Relaxed structures: Al4PAs2Sb

Biaxial strain was applied to Al4PAs2Sb in the (010) plane. Positive strain is tensile. Indices refer to the conventional cell of the ordered crystal (Pm). On the hexagonal axes of the simpler crystal in which P and Sb aren't told apart, (010) is of the type {11-20}. The atoms and the rest of the lattice relaxed, so that the only stress is the imposed one.

Al4PAs2Sb (Pm), -0.75% biaxial strain in the (010) plane, relaxed in PBEsol (VASP):
{"group": "Pm", "cell": {"a": 6.606, "b": 4.074, "c": 6.976, "beta": 90.03}, "sites": [["Al", "1a", 0.0162, 0, 0.1662], ["Al", "1a", 0.5041, 0, 0.858], ["Al", "1b", 0.505, 0.5, 0.3111], ["Al", "1b", 0.9732, 0.5, 0.6648], ["As", "1a", 0.8739, 0, 0.8396], ["As", "1b", 0.8789, 0.5, 0.3223], ["P", "1a", 0.3781, 0, 0.173], ["Sb", "1b", 0.3709, 0.5, 0.665]]}

Al4PAs2Sb (Pm), -1.5% biaxial strain in the (010) plane, relaxed in PBEsol (VASP):
{"group": "Pm", "cell": {"a": 6.556, "b": 4.098, "c": 6.923, "beta": 90.03}, "sites": [["Al", "1a", 0.0161, 0, 0.1655], ["Al", "1a", 0.5035, 0, 0.8589], ["Al", "1b", 0.5048, 0.5, 0.3117], ["Al", "1b", 0.972, 0.5, 0.6638], ["As", "1a", 0.8745, 0, 0.8374], ["As", "1b", 0.8797, 0.5, 0.3197], ["P", "1a", 0.3788, 0, 0.1759], ["Sb", "1b", 0.3712, 0.5, 0.6672]]}

Al4PAs2Sb (Pm), -2.25% biaxial strain in the (010) plane, relaxed in PBEsol (VASP):
{"group": "Pm", "cell": {"a": 6.506, "b": 4.123, "c": 6.87, "beta": 90.03}, "sites": [["Al", "1a", 0.0161, 0, 0.1644], ["Al", "1a", 0.5028, 0, 0.8603], ["Al", "1b", 0.5044, 0.5, 0.3125], ["Al", "1b", 0.9705, 0.5, 0.6624], ["As", "1a", 0.8751, 0, 0.8346], ["As", "1b", 0.8805, 0.5, 0.3163], ["P", "1a", 0.3796, 0, 0.1794], ["Sb", "1b", 0.3714, 0.5, 0.67]]}

Al4PAs2Sb (Pm), -2.25% biaxial strain in the (010) plane, other dimensions held, relaxed in PBEsol (VASP):
{"group": "Pm", "cell": {"a": 6.506, "b": 4.053, "c": 6.87, "beta": 90.03}, "sites": [["Al", "1a", 0.0166, 0, 0.1654], ["Al", "1a", 0.5036, 0, 0.8595], ["Al", "1b", 0.5052, 0.5, 0.3117], ["Al", "1b", 0.9712, 0.5, 0.6633], ["As", "1a", 0.8747, 0, 0.8376], ["As", "1b", 0.8797, 0.5, 0.3193], ["P", "1a", 0.3787, 0, 0.1765], ["Sb", "1b", 0.3706, 0.5, 0.6668]]}
